Relaxed structures: SrS

A uniaxial stress strained SrS along [001]. Positive strain is tensile. The atoms and the rest of the lattice relaxed, so that the only stress is the imposed one.

SrS (Fm-3m), relaxed in PBEsol+D3(BJ) (our DFT code):
{"group": "Fm-3m", "cell": {"a": 5.897}, "sites": [["S", "4b", 0, 0, 0.5], ["Sr", "4a", 0, 0, 0]]}

SrS (Fm-3m), +1% uniaxial strain along [001], relaxed in r2SCAN (our DFT code):
{"group": "I4/mmm", "cell": {"a": 4.267, "c": 6.103}, "sites": [["S", "2b", 0, 0, 0.5], ["Sr", "2a", 0, 0, 0]]}

SrS (Fm-3m), +1% uniaxial strain along [001], relaxed in PBEsol+D3(BJ) (our DFT code):
{"group": "I4/mmm", "cell": {"a": 4.165, "c": 5.956}, "sites": [["S", "2b", 0, 0, 0.5], ["Sr", "2a", 0, 0, 0]]}

SrS (Fm-3m), +1% uniaxial strain along [001], relaxed in LAK (VASP):
{"group": "I4/mmm", "cell": {"a": 4.29, "c": 6.137}, "sites": [["S", "2b", 0, 0, 0.5], ["Sr", "2a", 0, 0, 0]]}

SrS (Fm-3m), +1% uniaxial strain along [001], relaxed in WC (SIESTA):
{"group": "I4/mmm", "cell": {"a": 4.226, "c": 6.044}, "sites": [["S", "2b", 0, 0, 0.5], ["Sr", "2a", 0, 0, 0]]}

SrS (Fm-3m), +2% uniaxial strain along [001], relaxed in r2SCAN (our DFT code):
{"group": "I4/mmm", "cell": {"a": 4.262, "c": 6.164}, "sites": [["S", "2b", 0, 0, 0.5], ["Sr", "2a", 0, 0, 0]]}

SrS (Fm-3m), +2% uniaxial strain along [001], relaxed in PBEsol (ABINIT):
{"group": "I4/mmm", "cell": {"a": 4.21, "c": 6.088}, "sites": [["S", "2b", 0, 0, 0.5], ["Sr", "2a", 0, 0, 0]]}

SrS (Fm-3m), +2% uniaxial strain along [001], relaxed in PBEsol+D3(BJ) (our DFT code):
{"group": "I4/mmm", "cell": {"a": 4.161, "c": 6.015}, "sites": [["S", "2b", 0, 0, 0.5], ["Sr", "2a", 0, 0, 0]]}

SrS (Fm-3m), +2% uniaxial strain along [001], relaxed in LAK (VASP):
{"group": "I4/mmm", "cell": {"a": 4.285, "c": 6.198}, "sites": [["S", "2b", 0, 0, 0.5], ["Sr", "2a", 0, 0, 0]]}

SrS (Fm-3m), +2% uniaxial strain along [001], relaxed in WC (SIESTA):
{"group": "I4/mmm", "cell": {"a": 4.22, "c": 6.103}, "sites": [["S", "2b", 0, 0, 0.5], ["Sr", "2a", 0, 0, 0]]}

SrS (Fm-3m), +3% uniaxial strain along [001], relaxed in r2SCAN (our DFT code):
{"group": "I4/mmm", "cell": {"a": 4.256, "c": 6.224}, "sites": [["S", "2b", 0, 0, 0.5], ["Sr", "2a", 0, 0, 0]]}

SrS (Fm-3m), +3% uniaxial strain along [001], relaxed in PBEsol (ABINIT):
{"group": "I4/mmm", "cell": {"a": 4.205, "c": 6.148}, "sites": [["S", "2b", 0, 0, 0.5], ["Sr", "2a", 0, 0, 0]]}

SrS (Fm-3m), +3% uniaxial strain along [001], relaxed in PBEsol+D3(BJ) (our DFT code):
{"group": "I4/mmm", "cell": {"a": 4.157, "c": 6.074}, "sites": [["S", "2b", 0, 0, 0.5], ["Sr", "2a", 0, 0, 0]]}

SrS (Fm-3m), +3% uniaxial strain along [001], relaxed in LAK (VASP):
{"group": "I4/mmm", "cell": {"a": 4.279, "c": 6.259}, "sites": [["S", "2b", 0, 0, 0.5], ["Sr", "2a", 0, 0, 0]]}

SrS (Fm-3m), +3% uniaxial strain along [001], relaxed in WC (SIESTA):
{"group": "I4/mmm", "cell": {"a": 4.215, "c": 6.163}, "sites": [["S", "2b", 0, 0, 0.5], ["Sr", "2a", 0, 0, 0]]}

SrS (Fm-3m), +3% uniaxial strain along [001], other dimensions held, relaxed in r2SCAN (our DFT code):
{"group": "I4/mmm", "cell": {"a": 4.273, "c": 6.224}, "sites": [["S", "2b", 0, 0, 0.5], ["Sr", "2a", 0, 0, 0]]}

SrS (Fm-3m), +3% uniaxial strain along [001], other dimensions held, relaxed in PBEsol (ABINIT):
{"group": "I4/mmm", "cell": {"a": 4.22, "c": 6.148}, "sites": [["S", "2b", 0, 0, 0.5], ["Sr", "2a", 0, 0, 0]]}

SrS (Fm-3m), +3% uniaxial strain along [001], other dimensions held, relaxed in PBEsol+D3(BJ) (our DFT code):
{"group": "I4/mmm", "cell": {"a": 4.17, "c": 6.074}, "sites": [["S", "2b", 0, 0, 0.5], ["Sr", "2a", 0, 0, 0]]}

SrS (Fm-3m), +3% uniaxial strain along [001], other dimensions held, relaxed in LAK (VASP):
{"group": "I4/mmm", "cell": {"a": 4.297, "c": 6.259}, "sites": [["S", "2b", 0, 0, 0.5], ["Sr", "2a", 0, 0, 0]]}

SrS (Fm-3m), +3% uniaxial strain along [001], other dimensions held, relaxed in WC (SIESTA):
{"group": "I4/mmm", "cell": {"a": 4.231, "c": 6.163}, "sites": [["S", "2b", 0, 0, 0.5], ["Sr", "2a", 0, 0, 0]]}
